Relaxed structures: Ac2CoSnO6

One point defect at a time was put into Ac2CoSnO6: O vacancy (5-fold site); Ac vacancy; Co-on-Ac antisite. The perfect cell has 30 atoms. Its lattice was held, and the atoms relaxed.

A neutral O vacancy (5-fold site) in Ac2CoSnO6 (C2/m), 30-atom cell, spin-polarized, not the ground state, relaxed in r2SCAN:
29
Lattice="-3.3414 0 4.7601 6.6494 0 4.7343 -4.9954 8.5916 0.0129" pbc="T T T"
O -1.142 1.357 1.029
Ac -3.279 5.553 1.13
Sn 3.01 0 2.298
Sn -1.614 2.833 2.377
O 0.272 2.747 3.136
O -4.723 5.845 3.148
Ac -0.054 5.911 3.575
Ac -0.03 0 3.704
O -2.101 4.346 3.679
O -2.218 1.444 3.841
O 2.757 1.421 3.873
O -2.239 7.171 3.886
Co 6.621 0 4.723
Co 1.653 2.883 4.724
Co -3.342 5.709 4.737
O -4.389 4.184 5.668
O 0.607 4.408 5.655
O 0.516 1.499 5.775
O -4.479 7.093 5.788
O 0.512 7.235 5.777
Ac 3.261 0 5.896
Ac -1.625 3.038 5.877
O 3.126 2.889 6.339
O -1.869 5.702 6.352
Sn 0.04 5.759 7.124
O 1.739 0 7.906
Ac 1.6 2.68 8.323
O -0.447 4.246 8.427
O -0.564 7.147 8.588

A neutral O vacancy (5-fold site) in Ac2CoSnO6 (C2/m), 30-atom cell, spin-polarized, not the ground state, relaxed in PBEsol:
29
Lattice="-3.3154 0 4.7499 6.5962 0 4.7231 -4.9558 8.5136 0.0134" pbc="T T T"
Co 0.003 0 0.028
O -1.145 1.33 1.009
Ac -3.254 5.483 1.108
Sn 2.961 0 2.293
Sn -1.592 2.807 2.369
O 0.301 2.699 3.116
O -4.655 5.814 3.129
Ac -0.05 5.89 3.576
Ac -0.026 0 3.708
O -2.066 4.333 3.666
O -2.198 1.432 3.861
O 2.71 1.408 3.902
O -2.246 7.106 3.916
Co 1.639 2.856 4.71
Co -3.317 5.658 4.723
O -4.344 4.141 5.61
O 0.611 4.372 5.597
O 0.495 7.183 5.745
O 0.496 1.504 5.758
Ac -1.613 3.031 5.844
O -4.46 7.01 5.772
Ac 3.227 0 5.9
O 3.083 2.858 6.328
O -1.873 5.656 6.341
Sn 0.048 5.707 7.106
O 1.711 0 7.886
Ac 1.59 2.624 8.312
O -0.425 4.18 8.403
O -0.557 7.081 8.598

A neutral Ac vacancy in Ac2CoSnO6 (C2/m), 30-atom cell, spin-polarized, not the ground state, relaxed in r2SCAN:
29
Lattice="-3.3414 0 4.7601 6.6494 0 4.7343 -4.9954 8.5916 0.0129" pbc="T T T"
Co 0.094 0 0.132
O -1.145 1.427 0.969
Ac -3.3 5.678 1.109
O 1.433 0 1.355
Sn 3.232 0 2.394
Sn -1.606 2.818 2.377
O 0.256 3.041 3.201
O -4.739 5.55 3.214
Ac 0.024 5.787 3.526
O -2.191 4.373 3.631
O -2.539 1.588 3.742
O 2.651 1.432 3.875
O -2.345 7.16 3.888
Co 1.651 2.83 4.688
Co -3.344 5.762 4.701
O -4.275 4.281 5.667
O 0.72 4.311 5.654
O 0.509 7.164 5.716
Ac -1.646 2.914 5.857
Ac 3.346 0 5.99
O 0.571 1.624 6.096
O -4.424 6.968 6.109
O 3.177 2.964 6.174
O -1.819 5.628 6.187
Sn 0.048 5.774 7.124
O 1.777 0 8.068
Ac 1.678 2.805 8.273
O -0.537 4.218 8.378
O -0.885 7.003 8.489

A neutral Ac vacancy in Ac2CoSnO6 (C2/m), 30-atom cell, spin-polarized, not the ground state, relaxed in PBEsol:
29
Lattice="-3.3154 0 4.7499 6.5962 0 4.7231 -4.9558 8.5136 0.0134" pbc="T T T"
Co 0.091 0 0.115
O -1.153 1.381 0.948
Ac -3.27 5.596 1.111
O 1.406 0 1.368
Sn 3.207 0 2.367
Sn -1.588 2.771 2.38
O 0.281 3.022 3.199
O -4.674 5.492 3.212
Ac 0.019 5.742 3.525
O -2.166 4.323 3.66
O -2.523 1.562 3.775
O 2.671 1.43 3.853
O -2.284 7.084 3.867
Co 1.623 2.802 4.683
Co -3.332 5.711 4.697
O 0.691 4.3 5.648
O -4.265 4.213 5.662
O 0.487 7.132 5.685
Ac -1.63 2.918 5.847
Ac 3.277 0 5.924
O 0.58 1.629 6.041
O -4.376 6.884 6.055
O 3.13 2.924 6.18
O -1.826 5.59 6.193
Sn 0.052 5.743 7.116
O 1.788 0 7.998
Ac 1.66 2.771 8.262
O -0.525 4.191 8.396
O -0.882 6.951 8.512

A neutral Co-on-Ac antisite in Ac2CoSnO6 (C2/m), 30-atom cell, spin-polarized, not the ground state, relaxed in r2SCAN:
30
Lattice="-3.3414 0 4.7601 6.6494 0 4.7343 -4.9954 8.5916 0.0129" pbc="T T T"
Co -0.003 0 0.025
O -1.052 1.512 0.878
O -1.18 4.383 1.097
Ac -3.319 5.801 1.193
O 1.54 0 1.414
Sn -1.636 2.813 2.388
O 0.242 3.083 3.179
O -4.754 5.509 3.191
O 2.888 1.52 3.649
Ac -0.002 5.624 3.595
O -2.107 7.072 3.662
O -2.059 1.342 3.751
O -2.319 4.18 3.84
O 2.676 4.412 3.827
Co -0.676 0 4.406
Co 1.62 2.799 4.698
Co -3.375 5.793 4.711
O 0.503 1.346 5.559
O 0.602 7.08 5.625
O -4.492 7.245 5.572
Ac 3.354 0 5.825
O 0.474 4.209 5.844
Ac -1.665 2.791 5.941
O 3.101 2.718 6.297
O -1.894 5.874 6.31
Sn 0.02 0 7.123
Sn 0.018 5.779 7.135
O 1.937 0 7.865
Ac 1.652 2.968 8.342
O -0.405 7.25 8.498

A neutral Co-on-Ac antisite in Ac2CoSnO6 (C2/m), 30-atom cell, spin-polarized, not the ground state, relaxed in PBEsol:
30
Lattice="-3.3154 0 4.7499 6.5962 0 4.7231 -4.9558 8.5136 0.0134" pbc="T T T"
O -1.054 1.483 0.854
O -1.14 4.348 1.063
Ac -3.291 5.72 1.175
O 1.486 0 1.418
Sn -1.608 2.782 2.376
O 0.269 3.058 3.164
O -4.687 5.456 3.177
Ac 0.012 5.573 3.585
O 2.855 1.515 3.679
O -2.101 6.999 3.692
O -2.07 1.324 3.76
O -2.271 4.152 3.833
O 2.685 4.361 3.82
Co -0.747 0 4.451
Co -3.3 0 4.746
Co 1.611 2.758 4.693
Co -3.345 5.755 4.706
O 0.471 1.344 5.545
O 0.586 7.03 5.59
O -4.484 7.17 5.559
Ac 3.332 0 5.811
O 0.5 4.165 5.799
Ac -1.65 2.793 5.912
O 3.07 2.707 6.285
O -1.886 5.807 6.298
Sn 0.011 0 7.123
Sn 0.032 5.732 7.113
O 1.934 0 7.848
Ac 1.653 2.941 8.321
O -0.429 7.189 8.497
